Relaxed structures from a DFT study of Ru on Ba's site in BaTiO3 (P4mm)

They can include metastable forms and reference structures, such as a clean host or a free molecule. Learned potentials proposed many of the starting structures, and made any amorphous part.

A periodic cell (Ba11O36RuTi12), relaxed in r2SCAN:
60
Lattice="-3.972 -7.944 -4.1134 3.972 -7.944 4.1134 -7.944 3.972 4.1134" pbc="T T T"
Ti -2.093 -9.853 -2.152
Ti -5.883 -6 -2.183
O -2.021 -11.885 -2.027
O -1.967 -7.917 -1.953
O -7.979 -5.894 -1.98
O -3.973 -5.93 -1.978
O -2.019 -3.97 -1.984
O -5.985 -7.902 -1.943
O -3.96 -9.92 -1.844
Ba -3.989 -7.927 0.013
Ba -8.006 -3.971 -0.022
Ba -3.972 -3.967 -0.002
O -1.995 -13.857 0.123
O -5.978 -9.931 0.144
O -1.966 -9.91 0.141
O -1.988 -5.961 0.143
O -5.95 -5.931 0.131
O -5.96 -1.977 0.11
O -1.711 -1.847 0.098
Ti -10.002 -2.02 1.911
Ti -6 -1.99 1.948
Ti -2.033 -9.95 1.983
Ti -6.057 -9.913 2.006
Ti -2.001 -5.968 1.984
O -7.984 -5.943 2.036
Ti -6.001 -5.944 1.964
O -3.884 -1.993 2.027
Ti -1.941 -1.94 1.984
O -1.955 -11.882 2.126
O -3.988 -9.978 2.112
O -7.939 -9.777 2.075
O -5.942 -7.918 2.122
O -1.999 -7.936 2.139
O 0.062 -6.028 2.1
O -3.959 -5.931 2.124
O -5.957 -3.952 2.107
O -1.929 -3.95 2.081
O -7.922 -1.967 2.092
O -5.898 -0.005 2.119
O 0.05 -9.869 2.153
Ba -3.99 -7.951 4.067
Ba -7.967 -7.929 4.08
Ba 0.074 -7.942 4.086
Ba -7.958 -3.961 4.087
Ba -3.972 -3.959 4.065
Ba 0.002 -3.966 4.095
Ba -7.943 -0.05 4.101
Ba -3.988 0.016 4.096
O -5.964 -9.901 4.216
O -6.007 -5.928 4.214
O -1.937 -5.938 4.208
O -5.928 -2.009 4.236
O -6.214 2.118 4.194
O -3.96 -6.118 6.068
Ti -5.998 -5.997 6.066
Ti -1.938 -5.995 6.058
Ti -5.929 -1.956 6.097
O -5.673 -3.976 6.336
O -2.256 -3.985 6.323
Ru -3.979 -4.728 7.474

A periodic cell (Ba11O36RuTi12, atomic moments summing to 1.9 μB), relaxed in r2SCAN:
60
Lattice="-3.972 -7.944 -4.1134 3.972 -7.944 4.1134 -7.944 3.972 4.1134" pbc="T T T"
Ru -3.958 -7.944 -2.77
Ti -6.03 -5.91 -2.239
O -3.965 -5.986 -2.094
O -1.988 -11.883 -2.017
O -7.901 -5.966 -2.025
O -1.99 -4.003 -2.015
O -9.862 -6.011 0.048
Ba -7.957 -3.98 -0.046
Ba -3.994 -4.015 -0.047
O -2.036 -13.839 0.051
O -1.989 -9.917 0.127
O -5.95 -5.963 0.134
O -1.991 -5.965 0.132
O -5.945 -2.002 0.117
O -2.038 -2.049 0.054
O -5.951 -9.922 0.162
Ba -3.993 -7.959 0.194
Ti -9.875 -6.022 1.875
Ti -2.035 -2.036 1.866
Ti -9.895 -1.932 1.879
Ti -6.03 -9.996 2.026
Ti -1.986 -9.932 1.968
Ti -5.953 -5.957 1.978
Ti -1.949 -5.956 1.972
O -9.947 -3.972 2.03
Ti -5.968 -1.981 1.956
O 0.007 -1.965 2.012
O -1.949 -0.006 2.024
O -5.93 -11.919 2.095
O -1.965 -11.933 2.098
O -7.948 -9.903 2.085
O -3.936 -9.94 2.125
O 0.002 -9.938 2.111
O -5.961 -7.913 2.133
O -1.973 -7.934 2.127
O 1.95 -7.94 2.083
O -7.956 -5.938 2.102
O -3.966 -5.94 2.123
O -0.009 -5.941 2.102
O -5.953 -3.961 2.124
O -1.972 -3.951 2.101
O -7.949 -1.999 2.092
O -3.944 -1.985 2.089
O -5.949 -0.026 2.1
Ba -7.933 -7.944 4.072
Ba -3.963 -7.914 4.087
Ba -0.008 -7.926 4.076
Ba -7.951 -3.968 4.084
Ba -3.982 -3.97 4.106
Ba -0.029 -3.934 4.077
Ba -7.922 0.001 4.069
Ba -3.945 -0.026 4.076
O -5.904 -9.884 4.173
O -5.967 -5.945 4.247
O -1.978 -5.939 4.249
O -5.952 -1.986 4.243
Ti -5.961 -5.901 6.102
Ti -2.074 -5.919 6.119
Ti -5.924 -2.042 6.106
O -3.97 -5.989 6.19

A periodic cell (Ba11O36RuTi12, charge +2), relaxed in r2SCAN:
60
Lattice="-3.972 -7.944 -4.1134 3.972 -7.944 4.1134 -7.944 3.972 4.1134" pbc="T T T"
Ti -5.87 -6.021 -2.165
O -1.948 -7.931 -1.973
O -7.987 -5.894 -1.988
O -3.953 -5.919 -1.977
O -1.958 -3.931 -1.962
O -3.923 -9.942 -1.87
O -5.962 -7.901 -1.87
Ba -0.04 -11.976 -0.026
Ba -3.972 -7.939 0.01
Ba -7.988 -3.985 -0.01
Ba -3.989 -3.988 0.01
O -1.531 -1.533 0.04
O -1.994 -13.964 0.144
O -9.996 -5.97 0.131
O -1.981 -5.968 0.12
O -5.954 -5.946 0.147
O -5.971 -1.986 0.111
O -6.007 -9.984 0.181
O -1.964 -9.928 0.168
Ti -2.036 -5.99 1.948
Ti -10.011 -5.875 1.933
Ti -9.992 -2.054 1.931
Ti -6.024 -1.999 1.947
Ti -1.987 -9.985 1.984
Ti -5.936 -9.895 2.024
Ti -6.044 -5.925 1.971
O -1.933 -3.881 1.995
O -3.846 -1.941 1.975
Ti -1.915 -1.899 1.961
O -1.972 -11.899 2.118
O -4.038 -10.008 2.121
O -9.865 -7.992 2.121
O -6.046 -8.02 2.113
O -1.991 -7.936 2.132
O -3.945 -5.964 2.116
O 0.048 -5.992 2.089
O -7.935 -5.948 2.097
O -5.943 -3.96 2.111
O -7.902 -1.977 2.115
O -5.977 0.037 2.083
O 0.033 -9.914 2.152
Ba -3.949 -3.948 3.989
Ba -3.965 -7.944 4.074
Ba 0.03 -7.947 4.083
Ba -7.962 -3.963 4.089
Ba 0.016 -3.976 4.075
Ba -7.957 0.024 4.084
Ba -3.981 0.016 4.081
O -5.99 -5.997 4.178
O -1.958 -5.895 4.229
O -5.898 -1.967 4.211
O -5.922 -9.885 4.254
Ti -6.042 -6.061 5.996
Ti -1.898 -6.018 6.067
Ti -6.032 -1.907 6.055
O -4.002 -5.848 6.197
O -5.845 -4 6.202
O -2.316 -4.034 6.466
O -4.031 -2.317 6.459
Ru -4.197 -4.195 7.263

A periodic cell (Ba11O36RuTi12, charge +2, atomic moments summing to 1.9 μB), relaxed in r2SCAN:
60
Lattice="-3.972 -7.944 -4.1134 3.972 -7.944 4.1134 -7.944 3.972 4.1134" pbc="T T T"
O -2.221 -7.954 -2.158
Ti -5.842 -6.001 -2.245
O -2.005 -4.032 -2.052
O -2.019 -11.858 -2.048
O -4.025 -5.921 -1.989
Ti -1.934 -10.009 -1.862
Ti -1.928 -5.876 -1.881
O -1.995 -13.864 0.046
Ba -3.961 -11.913 0.007
O -1.994 -9.907 0.023
Ba -7.932 -7.911 -0.009
Ba -3.991 -7.93 -0.01
O -1.987 -5.989 0.012
O -10.07 -5.723 0.044
Ru -10.749 -3.983 0.041
Ba -7.746 -3.995 -0.005
Ba -3.959 -3.961 0.002
O -5.976 -9.935 0.103
O -5.952 -1.966 0.091
O -1.99 -2.014 0.054
O -5.959 -5.981 0.186
Ti -5.923 -9.859 1.918
Ti -1.877 -1.899 1.885
Ti -5.875 -5.949 2.027
Ti -5.863 -2.005 2.018
O -2.004 -11.896 2.073
O -4.055 -9.977 2.109
O -7.992 -9.864 2.054
Ti -1.903 -9.918 2.07
O -0.052 -9.934 2.096
O -2.024 -7.976 2.083
O 1.972 -7.937 2.052
O -4.005 -5.983 2.118
O -0.059 -5.968 2.092
O -8.028 -5.914 2.105
Ti -1.916 -5.918 2.053
O -5.953 -3.955 2.118
O -2.022 -4.025 2.066
O -8.021 -2.033 2.077
O -4.017 -1.969 2.093
O -0.06 -2.029 2.127
O -5.983 0.027 2.13
O -2.043 0.011 2.103
O -5.988 -7.973 2.165
Ba -3.971 -7.978 4.103
Ba 0.076 -7.955 4.069
Ba -7.888 -3.968 4.141
Ba -3.956 -3.952 4.093
Ba -7.903 0.042 4.144
O -6.108 -10.185 4.173
Ba -7.903 -7.97 4.151
O -5.97 -5.96 4.227
O -1.992 -5.955 4.165
O -5.97 -1.966 4.202
Ti -1.939 -6.042 6.02
Ti -5.831 -5.882 6.109
Ti -5.84 -2.044 6.105
O -4.007 -6.022 6.156
O -0.086 -5.923 6.196
O -2.227 -3.981 6.35

A periodic cell (Ba11O36RuTi12, charge +2, atomic moments summing to 3.7 μB), relaxed in r2SCAN:
60
Lattice="-3.972 -7.944 -4.1134 3.972 -7.944 4.1134 -7.944 3.972 4.1134" pbc="T T T"
Ti -5.872 -6.041 -2.209
O -1.961 -11.93 -1.996
O -3.954 -9.948 -1.993
O -5.969 -7.926 -1.993
O -1.948 -7.941 -2.001
O -7.951 -5.934 -1.997
O -3.953 -5.925 -2.009
O -1.955 -3.952 -2.012
Ba -3.979 -7.942 -0.065
Ba -0.031 -11.921 -0.02
Ba -7.94 -3.986 -0.006
Ba -3.997 -3.996 -0.018
Ba -0.027 -3.973 -0.016
O -2.012 -13.879 0.103
O -1.999 -9.917 0.131
O -9.911 -5.984 0.102
O -5.96 -5.975 0.126
O -1.987 -5.972 0.102
O -5.959 -1.972 0.116
O -2 -2.001 0.071
O -5.984 -9.952 0.219
Ti -2.053 -5.999 1.928
Ti -10.025 -5.886 1.905
Ti -6.031 -5.937 1.947
Ti -9.975 -2.068 1.907
Ti -6.001 -2.011 1.942
Ti -1.983 -1.974 1.873
Ti -1.997 -9.969 1.955
Ti 1.883 -10.05 1.989
Ti -5.859 -9.818 2.03
Ti 1.866 -5.841 2
O -1.974 -11.877 2.107
O -3.987 -9.946 2.13
O 0.018 -9.899 2.102
O -5.983 -7.956 2.143
O -1.985 -7.928 2.124
O -7.916 -5.957 2.114
O -3.955 -5.97 2.1
O 0.021 -5.984 2.115
O -5.949 -3.967 2.093
O -1.963 -3.958 2.088
O -7.914 -1.985 2.108
O -3.944 -1.963 2.086
O -5.975 0.017 2.127
O -6.1 -11.917 2.311
O -7.941 -10.075 2.311
O 2.131 -7.942 2.293
Ba -3.958 -3.958 3.915
Ba 0.01 -7.956 4.096
Ba -3.953 -7.916 4.109
Ba -7.95 -3.973 4.082
Ba -0.029 -3.958 4.091
Ba -3.962 -0.025 4.1
O -5.923 -9.903 4.22
O -5.923 -5.924 4.279
O -2.006 -5.92 4.307
O -5.923 -2.015 4.288
Ti -1.857 -6.061 6.126
O -3.974 -5.817 6.404
Ru -3.98 -3.978 7.033

A periodic cell (Ba11O36RuTi12, charge +4), relaxed in r2SCAN:
60
Lattice="-3.972 -7.944 -4.1134 3.972 -7.944 4.1134 -7.944 3.972 4.1134" pbc="T T T"
O -3.904 -8.022 -3.6
Ti -5.798 -6.072 -2.199
O -3.874 -10.032 -1.998
O -5.97 -7.964 -1.976
O -8.013 -5.94 -1.957
O -3.925 -5.941 -1.98
Ti -1.959 -9.924 -1.732
Ba -3.956 -7.948 -0.042
Ba -7.918 -4.018 0.006
Ba -3.927 -4.036 -0.009
O -5.934 -1.997 0.032
O -1.988 -13.874 0.116
O -1.93 -9.979 0.058
O -5.944 -5.999 0.118
O -1.929 -6.005 0.093
O -1.961 -2.06 0.091
O -5.94 -9.987 0.18
Ti -5.98 -5.975 1.924
Ti -2.013 -6.033 1.918
Ti -9.882 -2.114 1.919
Ti -1.868 -2.015 1.882
Ti -5.819 -9.856 1.989
O -9.835 -7.965 2.03
O -7.951 -6.008 2.028
Ti -5.926 -2.055 1.976
O -1.941 -11.885 2.118
O -3.946 -9.992 2.099
O 0.062 -9.924 2.098
O -5.978 -8.003 2.111
O -1.951 -7.991 2.084
O -3.944 -6.015 2.07
O 0.101 -6.032 2.083
O -9.826 -4.053 2.131
O -5.946 -3.996 2.065
O -1.931 -4.004 2.086
O -7.888 -2.021 2.095
O -3.991 -1.996 2.057
O -9.841 -0.01 2.092
O -5.992 0.036 2.138
Ti -1.945 -10.001 2.174
Ba -3.936 -3.985 3.885
Ba -7.891 -8.043 4.127
Ba -3.959 -7.978 4.079
Ba 0.124 -7.996 4.087
O -1.942 -5.996 4.128
Ba -7.877 -3.984 4.121
Ba 0.022 -4.008 4.11
Ba -3.907 -0.068 4.058
Ba -7.95 -0.05 4.097
O -5.865 -9.953 4.23
O -5.886 -2.033 4.221
O -5.904 -5.968 4.254
Ti -1.859 -6.091 5.896
Ti -6.021 -6.121 6.076
Ti -6.02 -1.896 6.066
O -5.675 -4.006 6.339
O -3.889 -5.803 6.377
O -2.138 -4.065 6.378
O -3.913 -2.253 6.351
Ru -3.922 -4.02 7.125

A periodic cell (Ba11O36RuTi12, charge -2), relaxed in r2SCAN:
60
Lattice="-3.972 -7.944 -4.1134 3.972 -7.944 4.1134 -7.944 3.972 4.1134" pbc="T T T"
Ti -5.945 -6.005 -2.189
O -2.006 -11.905 -1.981
O -3.971 -9.949 -1.975
O -1.941 -7.952 -1.967
O -5.969 -7.95 -1.975
O -7.924 -5.981 -1.998
O -3.969 -5.935 -1.972
O -1.993 -3.983 -1.993
Ba -0.004 -11.897 0.031
Ba -3.984 -7.962 -0.032
Ba -7.94 -3.981 0.015
Ba -3.979 -3.979 -0.037
Ba 0.008 -3.992 0.008
O -2.035 -13.85 0.115
O -1.991 -9.919 0.134
O -9.878 -6.007 0.117
O -5.97 -5.981 0.111
O -1.973 -5.985 0.104
O -5.975 -1.967 0.097
O -2.009 -2.013 0.087
O -5.987 -9.956 0.176
Ti -1.963 -5.979 1.943
Ti -9.981 -5.926 1.924
Ti -9.989 -2.027 1.925
Ti -5.99 -1.959 1.945
Ti -1.931 -1.927 1.885
Ti -6.003 -9.976 2.042
Ti -2.007 -9.944 1.981
Ti -5.994 -6.003 1.953
O -1.987 -11.908 2.124
O -3.954 -9.908 2.122
O -0.007 -9.928 2.124
O -5.957 -7.923 2.126
O -1.974 -7.933 2.127
O -7.932 -5.969 2.125
O -3.963 -5.99 2.059
O -0.012 -5.965 2.115
O -5.98 -3.968 2.063
O -1.946 -3.973 2.057
O -7.927 -1.985 2.121
O -3.966 -1.952 2.051
O -5.96 -0.017 2.12
O -5.836 -11.919 2.265
O -7.951 -9.824 2.276
O 1.915 -7.941 2.263
Ba -3.963 -3.961 3.762
Ba -3.983 -7.918 4.102
Ba -0.012 -7.927 4.128
Ba -7.921 -3.982 4.099
Ba -0.022 -3.964 4.102
Ba -3.98 -0.031 4.095
O -5.906 -9.884 4.23
O -5.922 -5.921 4.266
O -2.017 -5.924 4.27
O -5.921 -2.018 4.274
Ti -5.941 -5.945 6.149
Ti -2.013 -5.92 6.15
Ti -5.933 -1.994 6.154
O -3.97 -6.046 6.377
Ru -3.946 -3.961 6.528

A periodic cell (Ba11O36RuTi12, charge -1, atomic moments summing to 1 μB), relaxed in r2SCAN:
60
Lattice="-3.972 -7.944 -4.1134 3.972 -7.944 4.1134 -7.944 3.972 4.1134" pbc="T T T"
Ti -5.962 -6.013 -2.191
O -2.026 -11.901 -1.984
O -3.973 -9.949 -1.972
O -5.962 -7.954 -1.981
O -1.948 -7.946 -1.974
O -7.902 -5.996 -1.988
O -3.953 -5.929 -1.976
O -1.974 -3.953 -2.001
Ba -0.033 -11.896 0.027
Ba -4.014 -7.971 -0.024
Ba -7.935 -3.996 0.017
Ba -3.996 -3.987 -0.031
O -2.049 -13.845 0.121
O -1.996 -9.915 0.135
O -9.883 -6.004 0.119
O -5.965 -5.982 0.123
O -1.974 -5.982 0.093
O -5.959 -1.967 0.09
O -2.007 -2.017 0.079
O -6.014 -9.969 0.211
Ti -2.008 -5.984 1.927
Ti -10.014 -5.91 1.921
Ti -10.021 -2.063 1.923
Ti -6.005 -1.983 1.936
Ti -1.959 -1.934 1.872
Ti -2.064 -9.947 1.982
Ti -6.025 -6.021 1.964
Ti 1.94 -5.889 2.012
O -1.972 -11.895 2.127
Ti -6.05 -9.991 2.07
O -3.942 -9.908 2.128
O 0.056 -9.893 2.115
O -5.959 -7.915 2.141
O -1.962 -7.928 2.123
O -7.935 -5.961 2.126
O -3.943 -5.984 2.071
O 0.014 -5.982 2.112
O -5.967 -3.956 2.077
O -1.949 -3.986 2.069
O -7.913 -1.98 2.104
O -3.946 -1.967 2.061
O -5.938 -0.014 2.114
O -5.813 -11.957 2.223
O 2.086 -7.918 2.209
O -7.995 -9.789 2.28
Ba -3.974 -3.969 3.815
Ba -3.987 -7.928 4.1
Ba 0.019 -7.938 4.089
Ba -7.931 -3.98 4.096
Ba -0.048 -3.959 4.102
Ba -7.954 -0.002 4.098
Ba -3.974 -0.036 4.099
O -5.916 -9.898 4.226
O -5.916 -5.928 4.259
O -2.003 -5.941 4.279
O -5.93 -1.993 4.268
Ti -6 -6.014 6.12
Ti -1.983 -5.992 6.129
O -3.933 -5.983 6.362
Ru -3.846 -3.9 6.671

A periodic cell (Ba11O36RuTi12, charge +1, atomic moments summing to 1 μB), relaxed in r2SCAN:
60
Lattice="-3.972 -7.944 -4.1134 3.972 -7.944 4.1134 -7.944 3.972 4.1134" pbc="T T T"
Ti -5.866 -6.012 -2.195
Ti -2.092 -9.857 -2.142
O -2.015 -11.894 -2.047
O -5.979 -7.901 -1.951
O -1.962 -7.921 -1.966
O -7.973 -5.893 -1.99
O -3.963 -5.931 -1.991
O -2.006 -3.962 -1.997
O -3.95 -9.905 -1.868
Ba -3.995 -7.931 0.006
Ba -8.006 -3.977 -0.03
Ba -3.977 -3.978 -0.007
O -1.988 -13.868 0.113
O -5.977 -9.945 0.14
O -1.974 -9.915 0.122
O -1.986 -5.968 0.13
O -5.95 -5.936 0.121
O -5.959 -1.979 0.103
O -1.681 -1.826 0.086
Ti -6.009 -5.95 1.945
Ti -10.003 -2.036 1.899
Ti -6.01 -2.012 1.936
Ti -2.065 -9.964 1.973
Ti -6.064 -9.901 2.001
Ti -2.016 -5.991 1.964
O -7.976 -5.948 2.029
O -3.872 -1.989 2.016
Ti -1.95 -1.957 1.984
O -1.952 -11.881 2.115
O -3.988 -9.988 2.105
O 0.051 -9.869 2.139
O -7.934 -9.797 2.087
O -5.942 -7.928 2.114
O -2 -7.939 2.129
O 0.075 -6.043 2.096
O -3.952 -5.936 2.116
O -5.953 -3.956 2.096
O -1.92 -3.943 2.068
O -7.915 -1.97 2.083
O -5.906 0.008 2.114
Ba -3.97 -3.962 4.046
Ba -3.989 -7.954 4.065
Ba 0.079 -7.958 4.07
Ba -7.98 -7.937 4.064
Ba -7.963 -3.965 4.077
Ba 0.007 -3.974 4.073
Ba -7.945 -0.068 4.107
Ba -3.984 0.006 4.093
O -5.961 -9.904 4.208
O -5.992 -5.934 4.215
O -1.948 -5.942 4.217
O -5.921 -2.025 4.236
O -6.245 2.143 4.187
Ti -6.053 -6.029 6.045
Ti -1.881 -6.026 6.043
Ti -5.936 -1.949 6.092
O -3.961 -6.069 6.162
O -5.617 -4.005 6.366
O -2.297 -4.006 6.354
Ru -3.972 -4.704 7.493

A periodic cell (Ba11O36RuTi12, charge +6), relaxed in r2SCAN:
60
Lattice="-3.972 -7.944 -4.1134 3.972 -7.944 4.1134 -7.944 3.972 4.1134" pbc="T T T"
O -3.735 -8.297 -3.629
O -4.083 -6.032 -2.152
O -3.896 -10.054 -1.97
O -1.9 -8.026 -1.95
Ti -6.089 -5.885 -1.802
Ti -1.994 -9.907 -1.716
Ba -4.004 -7.942 -0.035
O -2.011 -5.98 0.033
Ba -7.999 -3.976 0.044
Ba -3.953 -3.977 -0.02
Ba -0.043 -3.961 -0.029
O -5.957 -1.977 0.021
O -1.964 -9.986 0.075
O -5.976 -5.981 0.084
O -1.981 -2.029 0.06
O -5.958 -10.004 0.193
O -0.994 -14.127 0.783
Ti -2.058 -5.926 1.886
Ti -9.806 -2.093 1.92
Ti -5.899 -2.039 1.931
Ti -1.874 -1.896 1.879
Ti 1.88 -10.062 1.973
Ti -5.859 -9.843 1.998
O -7.961 -6.002 2.027
O -5.987 -3.989 2.047
O -4.039 -2.011 2.03
O -2.03 -11.977 2.132
O -3.964 -9.99 2.107
O 0.04 -9.918 2.083
O -9.842 -8.011 2.085
O -5.995 -7.981 2.102
O -1.978 -8.03 2.07
O -3.972 -5.999 2.051
O 0.139 -6.046 2.116
Ti -6.016 -5.937 2.054
O -1.951 -4.068 2.063
O -7.951 -1.998 2.073
O -9.89 0.027 2.072
O -6.015 0.062 2.123
O -4.029 1.99 2.078
Ti -2.013 -9.87 2.153
O -2.085 -0.113 2.206
Ba -3.936 -3.968 3.878
Ba -7.892 -7.954 4.123
Ba -4 -7.952 4.07
Ba 0.12 -7.988 4.084
O -1.963 -6.009 4.1
Ba -7.929 -3.964 4.124
Ba -0.022 -3.973 4.084
O -5.929 -2.011 4.113
Ba -3.942 -0.075 4.106
O -5.916 -9.951 4.23
O -5.94 -5.918 4.18
Ti -1.928 -6.088 5.853
Ti -6.005 -1.911 5.899
O -3.924 -5.772 6.277
O -2.141 -4.064 6.343
O -5.697 -3.937 6.396
O -3.951 -2.244 6.352
Ru -3.906 -4.037 7.129

A periodic cell (Ba11O36RuTi12, charge +6, atomic moments summing to 1.8 μB), relaxed in r2SCAN:
60
Lattice="-3.972 -7.944 -4.1134 3.972 -7.944 4.1134 -7.944 3.972 4.1134" pbc="T T T"
O -4.092 -6.283 -2.322
O -1.985 -3.919 -2.02
O -3.977 -9.974 -1.878
O -1.893 -7.956 -1.858
Ti -2.06 -9.831 -1.758
Ti -6.08 -5.97 -1.784
Ba -0.003 -11.981 0.018
O -1.972 -9.965 0.046
Ba -4.013 -7.913 0.02
Ba -0.013 -7.905 0.047
O -5.968 -5.95 0.011
Ba -8.035 -3.978 0.02
Ba -3.981 -3.957 0.002
Ba -0.027 -3.896 -0.002
O -5.982 -2.005 0.006
O -2.028 -5.926 0.057
O -1.951 -1.97 0.082
O -5.979 -9.932 0.153
O -10.879 -5.046 0.163
O -0.675 -14.607 0.495
Ti -2.087 -5.872 1.912
Ti -9.786 -2.067 1.949
Ti -5.919 -2.043 1.943
Ti -1.907 -1.869 1.92
O -1.953 -12.087 2
Ti 1.881 -10.034 2.019
Ti -5.903 -9.823 1.959
O -7.973 -5.974 2.018
O -4.061 -1.99 2.032
O -3.972 -10.002 2.088
Ti -2.036 -9.857 2.135
O 0.042 -9.892 2.095
O -9.89 -7.985 2.089
O -2.006 -8.037 2.078
O -6.007 -7.946 2.104
O -3.984 -5.968 2.07
O 0.121 -6.028 2.135
O -6.012 -3.972 2.058
O -1.975 -4.019 2.078
O -7.949 -1.959 2.089
O -6.039 0.09 2.121
O -4.046 2.011 2.104
Ti -6.071 -5.929 2.17
O -2.139 -0.05 2.19
O 2.255 -7.865 2.417
Ba -3.956 -3.937 3.961
Ba 0.061 -7.96 4.1
Ba -4.005 -7.942 4.08
O -1.985 -5.975 4.14
O -5.994 -5.916 4.149
Ba -0.037 -3.965 4.099
O -5.951 -2 4.133
Ba -4.001 -0.031 4.125
O -5.912 -9.934 4.249
Ti -1.97 -6.045 5.904
Ti -6.013 -1.898 5.925
O -3.983 -5.704 6.211
O -2.178 -3.954 6.294
O -3.946 -2.199 6.306
Ru -3.875 -4.003 7.304

A periodic cell (Ba11O36RuTi12, charge +5, atomic moments summing to 0.9 μB), relaxed in r2SCAN:
60
Lattice="-3.972 -7.944 -4.1134 3.972 -7.944 4.1134 -7.944 3.972 4.1134" pbc="T T T"
O -3.911 -8.023 -3.603
Ti -5.806 -6.067 -2.21
O -3.88 -10.026 -2.012
O -5.969 -7.963 -1.989
O -3.929 -5.954 -1.99
O -8.001 -5.945 -1.963
Ti -1.948 -9.923 -1.727
Ba -3.963 -7.956 -0.041
Ba -7.909 -4.026 0.008
Ba -3.929 -4.046 -0.014
O -5.932 -2.003 0.04
O -1.99 -13.87 0.104
O -1.935 -9.975 0.063
O -5.943 -6.001 0.128
O -1.932 -6.013 0.094
O -1.961 -2.058 0.075
O -5.946 -9.99 0.21
Ti -2.01 -6.056 1.915
Ti -5.968 -5.976 1.928
Ti -9.887 -2.115 1.916
Ti -1.881 -2.015 1.865
Ti -5.802 -9.84 2.01
O -9.84 -7.954 2.035
O -7.954 -6.003 2.042
Ti -5.93 -2.06 1.961
O -1.94 -11.888 2.116
O -3.938 -9.988 2.111
O 0.061 -9.928 2.1
O -5.972 -7.995 2.126
O -1.948 -7.985 2.088
O -3.942 -6.008 2.073
O 0.093 -6.018 2.09
O -9.837 -4.057 2.12
O -5.936 -3.992 2.071
O -1.929 -3.987 2.08
O -7.887 -2.032 2.095
O -3.977 -1.996 2.055
O -9.844 -0.023 2.097
O -5.985 0.028 2.139
Ti -1.945 -10.01 2.169
Ba -3.925 -3.979 3.896
Ba -7.886 -8.031 4.137
Ba -3.953 -7.969 4.091
Ba 0.11 -8.001 4.085
O -1.944 -5.99 4.138
Ba -7.869 -3.986 4.129
Ba 0.009 -3.995 4.121
Ba -7.948 -0.062 4.094
Ba -3.9 -0.075 4.068
O -5.863 -9.956 4.227
O -5.889 -5.958 4.28
O -5.876 -2.04 4.256
Ti -1.846 -6.102 5.901
Ti -6.027 -6.137 6.094
Ti -6.031 -1.877 6.09
O -3.875 -5.796 6.412
O -2.144 -4.075 6.413
O -5.658 -4.009 6.372
O -3.907 -2.266 6.387
Ru -3.923 -4.018 7.116

A periodic cell (Ba11O36RuTi12, charge +6), relaxed in r2SCAN:
60
Lattice="-3.972 -7.944 -4.1134 3.972 -7.944 4.1134 -7.944 3.972 4.1134" pbc="T T T"
Ru -4.007 -8.519 -3.319
O -5.51 -7.857 -2.086
O -2.535 -7.761 -2.089
O -2.003 -11.807 -1.98
Ti -6.196 -5.86 -2.016
O -2.078 -4.041 -1.951
O -3.978 -9.89 -1.888
O -7.996 -5.977 -1.88
Ti -1.924 -10.007 -1.711
O -1.347 -1.542 -0.012
O -0.07 -14.963 0.069
Ba -3.995 -11.892 0.085
Ba -0.001 -11.935 0.079
O -6.012 -9.877 0.065
O -1.923 -9.901 0.117
Ba -7.984 -7.884 0.149
O -5.902 -5.951 0.068
O -2.011 -5.957 0.065
Ba 0.032 -3.964 0.06
Ba -8.003 -3.94 0.059
Ba -3.949 -3.901 0.094
O -5.943 -1.932 0.125
O -2.067 -13.807 0.229
Ba -3.994 -7.945 0.21
O 1.957 -7.887 2.041
Ti -1.922 -5.974 1.993
Ti -5.871 -5.853 1.985
O -8.078 -5.813 2.044
Ti -5.884 -1.849 2.008
O -5.94 -11.875 2.058
O -7.951 -9.849 2.101
O -5.988 -7.944 2.147
O -1.935 -7.909 2.143
O -3.978 -5.917 2.121
O -0.023 -5.895 2.117
O -5.931 -3.954 2.118
O -1.975 -3.865 2.094
O -7.949 -2.017 2.142
Ti -9.729 -1.891 2.096
O -3.898 -1.847 2.071
O -1.891 -11.945 2.2
O -3.859 -9.932 2.152
Ti -2.016 -9.889 2.203
O 0.093 -9.909 2.233
O -5.971 0.006 2.177
Ti -6.09 -9.896 2.289
Ti -2.043 -2.033 2.401
Ba -3.974 -7.882 4.096
Ba 0.07 -7.878 4.125
Ba -7.907 -3.941 4.15
Ba -4.019 -3.934 4.149
O -5.896 -9.864 4.204
O -6.007 -5.939 4.203
O -1.978 -5.918 4.215
O -6.598 2.45 4.156
O -5.945 -1.926 4.269
Ti -5.995 -5.861 6.013
Ti -2.126 -5.823 6.032
O -3.996 -6.016 6.098
Ti -5.951 -2.037 6.116
